Relaxed structures: Sr2AgAl

In Sr2AgAl, a fraction x of the Al atoms was replaced by Sn. Every composition used one cell of 12 atoms with 3 of these sites, and the atoms and the lattice relaxed.

Sr2AgAl (C2), relaxed in r2SCAN (our DFT code):
{"group": "C2", "cell": {"a": 5.053, "b": 11.4, "c": 4.574, "beta": 90.06}, "sites": [["Ag", "2a", 0, 0.3011, 0], ["Al", "2b", 0, 0.409, 0.5], ["Sr", "2a", 0, 0.0012, 0], ["Sr", "2b", 0, 0.7127, 0.5]]}

Sr2AgAl (C2), relaxed in PBEsol (our DFT code):
{"group": "C2", "cell": {"a": 4.873, "b": 11.464, "c": 4.513, "beta": 90.05}, "sites": [["Ag", "2a", 0, 0.7014, 0], ["Al", "2b", 0, 0.5881, 0.5], ["Sr", "2a", 0, 0.9987, 0], ["Sr", "2b", 0, 0.2878, 0.5]]}

Sr2AgAl (C2), relaxed in r2SCAN+D3(BJ)-ATM (our DFT code):
{"group": "C2", "cell": {"a": 5.024, "b": 11.342, "c": 4.543, "beta": 90.1}, "sites": [["Ag", "2a", 0, 0.3001, 0], ["Al", "2b", 0, 0.4098, 0.5], ["Sr", "2a", 0, 0.0016, 0], ["Sr", "2b", 0, 0.7125, 0.5]]}

Sr6Ag3Al2Sn (C2), relaxed in PBEsol (our DFT code):
{"group": "C2", "cell": {"a": 10.573, "b": 11.736, "c": 6.573, "beta": 111.15}, "sites": [["Ag", "2a", 0, 0.971, 0], ["Ag", "4c", 0.1723, 0.4644, 0.3259], ["Al", "4c", 0.1619, 0.078, 0.825], ["Sn", "2b", 0, 0.5883, 0.5], ["Sr", "2a", 0, 0.6642, 0], ["Sr", "2b", 0, 0.8747, 0.5], ["Sr", "4c", 0.1667, 0.3783, 0.8315], ["Sr", "4c", 0.1676, 0.1661, 0.3293]]}

Sr6Ag3Al2Sn (C2), relaxed in r2SCAN+D3(BJ)-ATM (our DFT code):
{"group": "C2", "cell": {"a": 10.73, "b": 11.64, "c": 6.689, "beta": 110.77}, "sites": [["Ag", "2a", 0, 0.9727, 0], ["Ag", "4c", 0.1729, 0.4652, 0.3246], ["Al", "4c", 0.1621, 0.0771, 0.8263], ["Sn", "2b", 0, 0.5875, 0.5], ["Sr", "2a", 0, 0.6646, 0], ["Sr", "2b", 0, 0.8752, 0.5], ["Sr", "4c", 0.1663, 0.3783, 0.8323], ["Sr", "4c", 0.1687, 0.1654, 0.3302]]}

Sr6Ag3Al2Sn (C2), relaxed in rMS-RPBEl (VASP) (doubtful: it relaxed to a cell whose proportions differ from the given one's by over 8%):
{"group": "C2", "cell": {"a": 10.652, "b": 11.634, "c": 6.897, "beta": 104.03}, "sites": [["Ag", "2b", 0, 0.6361, 0.5], ["Ag", "4c", 0.1721, 0.1313, 0.8233], ["Al", "4c", 0.1658, 0.7416, 0.3354], ["Sn", "2a", 0, 0.2509, 0], ["Sr", "2a", 0, 0.5474, 0], ["Sr", "2b", 0, 0.3331, 0.5], ["Sr", "4c", 0.1653, 0.0473, 0.3304], ["Sr", "4c", 0.1689, 0.832, 0.8323]]}

Sr6Ag3Al2Sn (C2), relaxed in HSE06 (our DFT code) (doubtful: it relaxed to a cell whose proportions differ from the given one's by over 8%):
{"group": "C2", "cell": {"a": 10.825, "b": 12.283, "c": 6.614, "beta": 113.63}, "sites": [["Ag", "2a", 0, 0.9717, 0], ["Ag", "4c", 0.1772, 0.4665, 0.3345], ["Al", "4c", 0.1444, 0.0799, 0.7872], ["Sn", "2b", 0, 0.5881, 0.5], ["Sr", "2a", 0, 0.6567, 0], ["Sr", "2b", 0, 0.8668, 0.5], ["Sr", "4c", 0.1696, 0.3817, 0.8337], ["Sr", "4c", 0.1703, 0.1663, 0.3168]]}

Sr6Ag3AlSn2 (C2), relaxed in r2SCAN+D3(BJ)-ATM (our DFT code):
{"group": "C2", "cell": {"a": 10.744, "b": 12.254, "c": 6.54, "beta": 114.6}, "sites": [["Ag", "2a", 0, 0.2867, 0], ["Ag", "4c", 0.1586, 0.799, 0.3364], ["Al", "2b", 0, 0.9141, 0.5], ["Sn", "4c", 0.1779, 0.4253, 0.8586], ["Sr", "2a", 0, 0.0008, 0], ["Sr", "2b", 0, 0.2159, 0.5], ["Sr", "4c", 0.1621, 0.495, 0.3422], ["Sr", "4c", 0.1697, 0.708, 0.836]]}

Sr2AgSn (C2), relaxed in r2SCAN (our DFT code):
{"group": "C2", "cell": {"a": 4.372, "b": 12.333, "c": 4.958, "beta": 90.02}, "sites": [["Ag", "2a", 0, 0.2904, 0], ["Sn", "2b", 0, 0.4258, 0.5], ["Sr", "2a", 0, 0.9959, 0], ["Sr", "2b", 0, 0.7118, 0.5]]}

Sr2AgSn (C2), relaxed in PBEsol (our DFT code):
{"group": "C2", "cell": {"a": 4.322, "b": 12.141, "c": 4.884, "beta": 90.04}, "sites": [["Ag", "2a", 0, 0.2919, 0], ["Sn", "2b", 0, 0.4244, 0.5], ["Sr", "2a", 0, 0.9972, 0], ["Sr", "2b", 0, 0.7105, 0.5]]}

Sr2AgSn (C2), relaxed in r2SCAN+D3(BJ)-ATM (our DFT code):
{"group": "C2", "cell": {"a": 4.237, "b": 12.371, "c": 4.978, "beta": 90.06}, "sites": [["Ag", "2a", 0, 0.7113, 0], ["Sn", "2b", 0, 0.573, 0.5], ["Sr", "2a", 0, 0.0024, 0], ["Sr", "2b", 0, 0.2894, 0.5]]}
